Relaxed structures: MgSe

In MgSe, one Mg atom in 16 was replaced by P or Ir. All runs used one cell of 32 atoms, in which the atoms and the lattice relaxed.

P substituting for Mg in MgSe (Fm-3m), 1 in 16, spin-polarized, relaxed in r2SCAN (VASP):
{"group": "Fmm2", "cell": {"a": 11.084, "b": 15.42, "c": 15.477}, "sites": [["Mg", "4a", 0, 0, 0.2545], ["Mg", "4a", 0, 0, 0.4989], ["Mg", "4a", 0, 0, 0.7525], ["Mg", "8c", 0, 0.2431, 0.7572], ["Mg", "8c", 0, 0.25, 0.4962], ["Mg", "16e", 0.2446, 0.1244, 0.6229], ["Mg", "16e", 0.2483, 0.1236, 0.8749], ["P", "4a", 0, 0, 0.0221], ["Se", "8b", 0.25, 0.25, 0.2477], ["Se", "8b", 0.25, 0.25, 0.4988], ["Se", "8c", 0, 0.1178, 0.1206], ["Se", "8c", 0, 0.1237, 0.8763], ["Se", "8c", 0, 0.1274, 0.3704], ["Se", "8c", 0, 0.1302, 0.6263], ["Se", "8d", 0.2317, 0, 0.4989], ["Se", "8d", 0.2496, 0, 0.7482]]}

P substituting for Mg in MgSe (Fm-3m), 1 in 16, spin-polarized, relaxed in PBEsol (VASP):
{"group": "Fmm2", "cell": {"a": 11.018, "b": 15.36, "c": 15.376}, "sites": [["Mg", "4a", 0, 0, 0.2519], ["Mg", "4a", 0, 0, 0.4996], ["Mg", "4a", 0, 0, 0.7511], ["Mg", "8c", 0, 0.245, 0.7553], ["Mg", "8c", 0, 0.25, 0.4982], ["Mg", "16e", 0.2475, 0.1243, 0.6234], ["Mg", "16e", 0.2493, 0.1238, 0.8752], ["P", "4a", 0, 0, 0.0114], ["Se", "8b", 0.25, 0.25, 0.2487], ["Se", "8b", 0.25, 0.25, 0.4992], ["Se", "8c", 0, 0.1181, 0.1193], ["Se", "8c", 0, 0.1214, 0.8789], ["Se", "8c", 0, 0.1274, 0.3712], ["Se", "8c", 0, 0.1291, 0.6271], ["Se", "8d", 0.2347, 0, 0.4994], ["Se", "8d", 0.2499, 0, 0.7489]]}

P substituting for Mg in MgSe (Fm-3m), 1 in 16, spin-polarized, relaxed in SCAN+rVV10 (VASP):
{"group": "Fmm2", "cell": {"a": 11.04, "b": 15.366, "c": 15.41}, "sites": [["Mg", "4a", 0, 0, 0.254], ["Mg", "4a", 0, 0, 0.4992], ["Mg", "4a", 0, 0, 0.7523], ["Mg", "8c", 0, 0.2433, 0.757], ["Mg", "8c", 0, 0.2499, 0.4968], ["Mg", "16e", 0.2454, 0.1244, 0.6229], ["Mg", "16e", 0.2484, 0.1236, 0.875], ["P", "4a", 0, 0, 0.0194], ["Se", "8b", 0.25, 0.25, 0.2478], ["Se", "8b", 0.25, 0.25, 0.4988], ["Se", "8c", 0, 0.1179, 0.1202], ["Se", "8c", 0, 0.1234, 0.8769], ["Se", "8c", 0, 0.1274, 0.3706], ["Se", "8c", 0, 0.1299, 0.6266], ["Se", "8d", 0.2321, 0, 0.499], ["Se", "8d", 0.2497, 0, 0.7484]]}

Ir substituting for Mg in MgSe (Fm-3m), 1 in 16, spin-polarized, relaxed in r2SCAN (VASP):
{"group": "Im-3m", "cell": {"a": 10.892}, "sites": [["Ir", "2a", 0, 0, 0], ["Mg", "6b", 0, 0, 0.5], ["Mg", "24h", 0, 0.2488, 0.2488], ["Se", "8c", 0.25, 0.25, 0.25], ["Se", "12d", 0, 0.25, 0.5], ["Se", "12e", 0, 0, 0.2406]]}

Ir substituting for Mg in MgSe (Fm-3m), 1 in 16, spin-polarized, relaxed in PBEsol (VASP) (doubtful):
{"group": "Im-3m", "cell": {"a": 10.865}, "sites": [["Ir", "2a", 0, 0, 0], ["Mg", "6b", 0, 0, 0.5], ["Mg", "24h", 0, 0.249, 0.249], ["Se", "8c", 0.25, 0.25, 0.25], ["Se", "12d", 0, 0.25, 0.5], ["Se", "12e", 0, 0, 0.2359]]}

Ir substituting for Mg in MgSe (Fm-3m), 1 in 16, spin-polarized, relaxed in SCAN+rVV10 (VASP):
{"group": "Im-3m", "cell": {"a": 10.854}, "sites": [["Ir", "2a", 0, 0, 0], ["Mg", "6b", 0, 0, 0.5], ["Mg", "24h", 0, 0.2487, 0.2487], ["Se", "8c", 0.25, 0.25, 0.25], ["Se", "12d", 0, 0.25, 0.5], ["Se", "12e", 0, 0, 0.2388]]}
